Tetragonal Ca2Zr2Ni3O8 from first principles

This crystal was derived from Sr2Zr2Ni3O8 (I4/mmm; itself made from La4Ni3O8 by substitution) by replacing Sr by Ca.

PBEsol: plane-wave DFT (VASP), gave the structure
MACE-MPA-0: machine-learned potential, relaxed for itself

Computing times, on virtual CPUs of a shared server
Method | k-points | One run
PBEsol (VASP) | 8×8×8 | 92 s on 16 CPUs
MACE-MPA-0 | n/a | under 1 s on 1 CPU
One run is the wall time to compute the 15-atom cell from scratch, at fixed geometry with those k-points, plus any analysis of its bands, orbitals and charges, which differs between methods.

A machine-learned potential finds that this structure, once disturbed, distorts and gains at least 200 meV per atom. The density of states is a broadened average over interpolated bands, and can be 20% or more from the value at the Fermi level itself. The properties listed below are for a state with no moment on Ni.

Tetragonal, I4/mmm (No. 139), with a = 3.791 Å, c = 24.950 Å
O 8g (0, 1/2, 0.1098), 4d (0, 1/2, 1/4), 4c (0, 1/2, 0)
Ni 4e (0, 0, 0.1043), 2a (0, 0, 0)
Ca 4e (0, 0, 0.2928)
Zr 4e (0, 0, 0.4354)

Formation energy (eV/atom): PBEsol gives −2.039
Volume per atom (Å³): PBEsol gives 11.95, MACE-MPA-0 gives 12.71
Density of states within 0.4 eV of E_F (states/eV per atom): PBEsol gives 0.48

It has no band gap in PBEsol, and the states at the Fermi level are mainly O p and Ni d.

At 0 K, MACE-MPA-0 finds it unstable, with imaginary vibration at the zone centre (down to 159i cm⁻¹).